Relaxed structures: ScNbS2Se2

The amount of Cl in ScNbS2Se2 was varied, by putting it in place of one Se atom (next to 3 Sc) in cells of 24 and 12 atoms. In each cell the atoms and the lattice relaxed.

Cl substituting for Se (next to 3 Sc) in ScNbS2Se2 (P3m1), 12.5% Cl, relaxed in PBE+D3(BJ) (GPAW) (doubtful):
{"group": "P3m1", "cell": {"a": 6.897, "c": 11.795}, "sites": [["Cl", "1a", 0, 0, 0.1243], ["Nb", "1b", "1/3", "2/3", 0.7393], ["Nb", "3d", 0.3196, 0.1598, 0.734], ["S", "1a", 0, 0, 0.3925], ["S", "1c", "2/3", "1/3", 0.6153], ["S", "3d", 0.1702, 0.3404, 0.6101], ["S", "3d", 0.5014, 0.0028, 0.3914], ["Sc", "1b", "1/3", "2/3", 0.2729], ["Sc", "3d", 0.3308, 0.1654, 0.2676], ["Se", "1c", "2/3", "1/3", 0.8735], ["Se", "3d", 0.1661, 0.3322, 0.8822], ["Se", "3d", 0.5017, 0.0035, 0.1087]]}

Cl substituting for Se (next to 3 Sc) in ScNbS2Se2 (P3m1), 25% Cl, relaxed in PBE+D3(BJ) (GPAW) (doubtful):
12
Lattice="3.428 0 0 -1.714 2.9688 0 0 0 24.2664" pbc="T T T"
Cl 0 1.979 1.532
Sc 0 0 3.27
S 0 1.979 4.707
S 1.714 0.99 7.44
Nb 0 0 8.929
Se 1.714 0.99 10.639
Se 0 1.979 13.485
Sc 0 0 15.461
S 0 1.979 16.907
S 1.714 0.99 19.52
Nb 0 0 20.991
Se 1.714 0.99 22.716
